Relaxed structures: Pd2AgTe4

In Pd2AgTe4, one Te atom in 16 was replaced by Cl or Se. All runs used one cell of 28 atoms, in which the atoms and the lattice relaxed.

Pd2AgTe4 (I41/amd), relaxed in r2SCAN:
{"group": "I4_1/amd", "origin": 2, "cell": {"a": 8.11, "c": 11.467}, "sites": [["Ag", "4a", 0, 0.25, 0.875], ["Pd", "8d", 0, 0, 0.5], ["Te", "16h", 0, 0.0276, 0.2636]]}

Pd2AgTe4 (I41/amd), relaxed in PBEsol:
{"group": "I4_1/amd", "origin": 2, "cell": {"a": 8.018, "c": 11.332}, "sites": [["Ag", "4a", 0, 0.25, 0.875], ["Pd", "8d", 0, 0, 0.5], ["Te", "16h", 0, 0.0275, 0.2635]]}

Cl substituting for Te in Pd2AgTe4 (I41/amd), 1 in 16, relaxed in r2SCAN:
28
Lattice="-0.0058 -5.7393 -5.7393 0 -5.7251 5.7251 -11.3922 -0.006 -0.006" pbc="T T T"
Ag -5.704 -5.734 -5.734
Te -1.288 -4.525 -4.525
Pd -9.985 -4.334 -4.334
Pd -1.434 -7.177 -4.242
Te -4.112 -7.324 -4.139
Te -7.28 -4.145 -4.145
Ag -8.588 -8.589 -2.864
Ag -2.792 -2.898 -2.898
Te -4.112 -9.864 -1.599
Te -9.818 -4.149 -1.618
Te -7.267 -1.589 -1.589
Pd -1.434 -9.967 -1.452
Te -1.577 -7.25 -1.525
Pd -9.958 -1.461 -1.461
Pd -4.262 -7.148 -1.423
Pd -7.119 -4.293 -1.437
Cl -1.291 -1.45 -1.45
Te -6.961 -7 -1.275
Te -4.413 -4.434 -1.27
Ag -11.366 -5.693 0.032
Te -10.165 -1.299 1.225
Te -4.413 -6.995 1.291
Te -6.985 -4.451 1.274
Pd -7.119 -7.162 1.432
Pd -4.279 -4.288 1.437
Te -9.818 -7.343 1.576
Te -1.574 -4.103 1.622
Te -10.165 -4.5 4.426

Cl substituting for Te in Pd2AgTe4 (I41/amd), 1 in 16, relaxed in PBEsol:
28
Lattice="-0.028 -5.6712 -5.6712 0 -5.6492 5.6492 -11.2752 -0.028 -0.028" pbc="T T T"
Ag -5.678 -5.681 -5.681
Te -1.294 -4.457 -4.457
Pd -9.898 -4.298 -4.298
Pd -1.442 -7.096 -4.225
Te -4.098 -7.244 -4.109
Te -7.226 -4.109 -4.109
Ag -8.512 -8.493 -2.843
Ag -2.75 -2.834 -2.834
Te -4.098 -9.758 -1.595
Te -9.731 -4.115 -1.615
Te -7.201 -1.58 -1.58
Te -1.575 -7.198 -1.549
Pd -9.869 -1.457 -1.457
Pd -1.442 -9.875 -1.447
Pd -4.232 -7.074 -1.425
Pd -7.056 -4.252 -1.433
Cl -1.303 -1.38 -1.38
Te -6.901 -6.927 -1.277
Te -4.373 -4.387 -1.273
Ag -11.27 -5.673 -0.024
Te -6.916 -4.405 1.244
Te -10.053 -1.303 1.196
Te -4.373 -6.922 1.262
Pd -7.056 -7.083 1.398
Pd -4.241 -4.246 1.403
Te -9.731 -7.265 1.534
Te -1.563 -4.071 1.578
Te -10.053 -4.453 4.347

Cl substituting for Te in Pd2AgTe4 (I41/amd), 1 in 16, relaxed in HSE06:
28
Lattice="0.057 -5.7659 -5.7659 0 -5.7164 5.7164 -11.3283 0.0562 0.0562" pbc="T T T"
Ag -5.628 -5.725 -5.725
Te -1.213 -4.586 -4.586
Pd -9.876 -4.32 -4.32
Pd -1.362 -7.17 -4.218
Te -4.012 -7.316 -4.091
Te -7.191 -4.109 -4.109
Ag -2.778 -2.977 -2.977
Te -4.012 -9.807 -1.599
Te -9.708 -4.139 -1.617
Te -7.273 -1.582 -1.582
Cl -1.099 -1.628 -1.628
Pd -1.362 -9.934 -1.453
Pd -9.913 -1.467 -1.467
Te -1.534 -7.153 -1.437
Pd -4.2 -7.107 -1.391
Pd -7.043 -4.271 -1.416
Te -6.873 -6.964 -1.248
Te -4.369 -4.418 -1.22
Ag -11.278 -5.526 0.191
Te -10.143 -1.238 1.227
Te -4.369 -6.936 1.299
Te -6.921 -4.438 1.279
Pd -7.043 -7.132 1.445
Pd -4.237 -4.239 1.477
Te -9.708 -7.333 1.577
Te -1.568 -4.013 1.703
Ag -8.551 -2.821 2.895
Te -10.143 -4.49 4.479

Cl substituting for Te in Pd2AgTe4 (I41/amd), 1 in 16, relaxed in HISS:
28
Lattice="0.0805 -5.7677 -5.7677 0 -5.7062 5.7062 -11.2666 0.0796 0.0796" pbc="T T T"
Ag -5.579 -5.717 -5.717
Te -1.193 -4.601 -4.601
Pd -9.806 -4.306 -4.306
Pd -1.332 -7.162 -4.224
Te -3.969 -7.304 -4.069
Te -7.128 -4.096 -4.096
Ag -2.751 -2.997 -2.997
Cl -1.057 -1.665 -1.665
Te -3.969 -9.776 -1.597
Te -9.643 -4.128 -1.607
Te -7.237 -1.58 -1.58
Pd -1.332 -9.931 -1.456
Pd -9.851 -1.464 -1.464
Pd -4.164 -7.083 -1.377
Te -1.506 -7.09 -1.384
Pd -6.99 -4.261 -1.409
Te -6.827 -6.948 -1.242
Te -4.328 -4.407 -1.204
Ag -11.203 -5.448 0.258
Te -10.091 -1.212 1.227
Te -4.328 -6.91 1.3
Te -6.879 -4.427 1.279
Pd -6.99 -7.115 1.445
Pd -4.205 -4.217 1.489
Te -9.643 -7.314 1.578
Te -1.554 -3.978 1.728
Ag -8.511 -2.809 2.897
Te -10.091 -4.479 4.494

Se substituting for Te in Pd2AgTe4 (I41/amd), 1 in 16, relaxed in r2SCAN:
28
Lattice="-0.0293 -5.7293 -5.7293 0 -5.6956 5.6956 -11.4253 -0.0293 -0.0293" pbc="T T T"
Te -10.192 -7.023 -4.486
Te -1.327 -4.437 -4.437
Pd -10.042 -4.321 -4.321
Te -7.336 -4.164 -4.164
Ag -8.585 -8.585 -2.89
Ag -2.715 -2.721 -2.721
Te -1.607 -7.357 -1.661
Te -9.88 -4.156 -1.618
Te -7.354 -1.608 -1.608
Pd -4.294 -7.167 -1.472
Pd -7.158 -4.302 -1.462
Pd -10.051 -1.452 -1.452
Te -10.192 -10.182 -1.327
Te -6.988 -7 -1.305
Te -4.425 -4.442 -1.322
Se -1.227 -1.212 -1.212
Ag -0.05 -5.759 -0.063
Ag -5.748 -0.033 -0.033
Te -6.987 -4.459 1.237
Te -4.425 -7.018 1.254
Pd -7.158 -7.158 1.393
Pd -4.287 -4.31 1.385
Pd -1.431 -1.43 1.381
Te -9.88 -7.313 1.539
Te -1.584 -4.147 1.548
Te -4.133 -1.605 1.541
Te -4.133 -4.154 4.091
Pd -1.431 -4.314 4.266

Se substituting for Te in Pd2AgTe4 (I41/amd), 1 in 16, relaxed in PBEsol:
28
Lattice="-0.0306 -5.6672 -5.6672 0 -5.6302 5.6302 -11.2911 -0.0306 -0.0306" pbc="T T T"
Te -1.318 -4.389 -4.389
Pd -9.926 -4.277 -4.277
Te -7.25 -4.12 -4.12
Ag -8.485 -8.492 -2.862
Ag -2.686 -2.693 -2.693
Te -1.585 -7.275 -1.645
Te -9.763 -4.112 -1.603
Te -7.267 -1.589 -1.589
Pd -4.243 -7.087 -1.457
Pd -7.073 -4.255 -1.449
Pd -9.938 -1.439 -1.439
Te -6.909 -6.925 -1.295
Te -4.372 -4.392 -1.311
Se -1.214 -1.198 -1.198
Ag -0.048 -5.694 -0.064
Ag -5.681 -0.033 -0.033
Te -4.372 -6.941 1.238
Te -6.907 -4.409 1.221
Te -10.043 -1.282 1.228
Pd -7.073 -7.079 1.376
Pd -4.237 -4.263 1.368
Pd -1.416 -1.414 1.361
Te -9.763 -7.233 1.518
Te -1.563 -4.1 1.53
Te -4.087 -1.586 1.524
Te -4.087 -4.106 4.044
Pd -1.416 -4.27 4.216
Te -10.043 -4.402 4.349

Se substituting for Te in Pd2AgTe4 (I41/amd), 1 in 16, relaxed in HSE06:
28
Lattice="-0.0272 -5.7151 -5.7151 0 -5.6873 5.6873 -11.3883 -0.0272 -0.0272" pbc="T T T"
Te -1.306 -4.441 -4.441
Pd -10.008 -4.31 -4.31
Te -7.324 -4.139 -4.139
Ag -8.557 -8.564 -2.877
Ag -2.705 -2.715 -2.715
Te -1.611 -7.356 -1.668
Te -9.834 -4.133 -1.627
Te -7.343 -1.619 -1.619
Pd -4.277 -7.151 -1.463
Pd -7.133 -4.292 -1.456
Pd -10.019 -1.449 -1.449
Te -6.951 -6.969 -1.281
Te -4.422 -4.446 -1.299
Se -1.21 -1.194 -1.194
Ag -0.048 -5.745 -0.058
Ag -5.73 -0.033 -0.033
Te -4.422 -6.986 1.241
Te -6.953 -4.464 1.224
Te -10.142 -1.277 1.227
Pd -7.133 -7.144 1.396
Pd -4.274 -4.3 1.387
Pd -1.427 -1.427 1.379
Te -9.834 -7.314 1.554
Te -1.592 -4.123 1.564
Te -4.11 -1.616 1.556
Te -4.11 -4.131 4.071
Pd -1.427 -4.308 4.26
Te -10.142 -4.461 4.41

Se substituting for Te in Pd2AgTe4 (I41/amd), 1 in 16, relaxed in HISS:
28
Lattice="-0.0268 -5.6969 -5.6969 0 -5.6694 5.6694 -11.3587 -0.0268 -0.0268" pbc="T T T"
Te -1.302 -4.426 -4.426
Pd -9.982 -4.296 -4.296
Te -7.305 -4.126 -4.126
Ag -8.533 -8.537 -2.867
Ag -2.698 -2.706 -2.706
Te -1.608 -7.333 -1.664
Te -9.809 -4.12 -1.621
Te -7.325 -1.614 -1.614
Pd -4.265 -7.128 -1.459
Pd -7.115 -4.278 -1.452
Pd -9.994 -1.444 -1.444
Te -6.932 -6.946 -1.277
Te -4.41 -4.431 -1.294
Se -1.207 -1.19 -1.19
Ag -0.047 -5.727 -0.058
Ag -5.714 -0.033 -0.033
Te -4.41 -6.964 1.238
Te -6.933 -4.449 1.22
Te -10.116 -1.273 1.224
Pd -7.115 -7.121 1.392
Pd -4.262 -4.287 1.383
Pd -1.424 -1.422 1.374
Te -9.809 -7.29 1.55
Te -1.588 -4.111 1.559
Te -4.098 -1.61 1.55
Te -4.098 -4.119 4.059
Pd -1.424 -4.295 4.247
Te -10.116 -4.445 4.397
